Computed properties of La3Y2ScO9 (P3m1)

The starting structure is that of La2O3 (P-3m1), with 1/3 of the La replaced by Y and 1/6 of the La replaced by Sc in one ordered arrangement.

HSE06: hybrid DFT (VASP), gave the structure
r2SCAN: meta-GGA DFT (VASP), relaxed for itself

Computing times, on virtual CPUs of a shared Intel Xeon server
Method | k-points | One run
HSE06 (VASP) | 4×4×1 | 7.3 min on 16 CPUs
r2SCAN (VASP) | 8×8×2 | 4.5 min on 4 CPUs
M11 (VASP) | 4×4×1 | 7.7 min on 12 CPUs
HSE06+BSE (VASP) | 7×7×1 | 16 min on 16 CPUs
One run is the wall time to compute the 15-atom cell from scratch, at fixed geometry with those k-points, plus any analysis of its bands, orbitals and charges, which differs between methods. Semilocal runs correct the energies, forces and stresses of HSE06 (VASP) for a coarse k-mesh, and a single run's time leaves them out. The time of a method with +BSE in its name includes its semilocal bands and screening, but not the run whose gap it borrows.

A machine-learned potential finds that this structure, once disturbed, distorts and gains at least 36 meV per atom. The HSE06 k-mesh is coarse, which can put its gap about 0.05 eV off.

data_La3Y2ScO9
_symmetry_space_group_name_H-M 'P3m1'
_symmetry_Int_Tables_number 156
_cell_length_a 3.759
_cell_length_b 3.759
_cell_length_c 17.736
_cell_angle_alpha 90
_cell_angle_beta 90
_cell_angle_gamma 120
loop_
_atom_site_label
_atom_site_fract_x
_atom_site_fract_y
_atom_site_fract_z
O1 0.3333 0.6667 0.1211
O2 0 0 0.221
O3 0.6667 0.3333 0.9953
O4 0.3333 0.6667 0.4417
O5 0 0 0.5394
O6 0.6667 0.3333 0.3324
O7 0.3333 0.6667 0.8014
O8 0 0 0.8956
O9 0.6667 0.3333 0.6729
Sc1 0.3333 0.6667 0.9165
Y1 0.3333 0.6667 0.2477
Y2 0 0 0.406
La1 0 0 0.076
La2 0.3333 0.6667 0.5769
La3 0 0 0.7561

At 0 K, the machine-learned potential MACE-MPA-0+D3(BJ) finds it unstable, with imaginary vibration in a supercell of 60 atoms (down to 60i cm⁻¹).

Band gap (eV): HSE06 gives 4.78, r2SCAN gives 3.58
Formation energy (eV/atom): HSE06 gives −3.567, r2SCAN gives −3.724
Volume per atom (Å³): HSE06 gives 14.47, r2SCAN gives 14.56

In HSE06 the gap is indirect; the valence edge is mainly O p. M11 typically makes a semiconductor's gap 4.2 eV too wide. The hybrid M11 in the program VASP disagrees on the band gap, giving 10.11 eV. mBJ in the program VASP has no result, as it failed a test of convergence. Excitons were added by the Bethe-Salpeter equation (HSE06+BSE, in VASP), on PBEsol bands moved rigidly to the gap of HSE06. The equation's k-mesh and limited bands can put its refractive index 5% off, or 10% near the absorption edge. HSE06's gap is often 1 to 3 eV too narrow in a wide-gap crystal, and about 1 eV in a thin film, which puts the excitons too low by as much, and an index up to 15% too high. In HSE06+BSE, the mean refractive index at 589 nm is 2.18.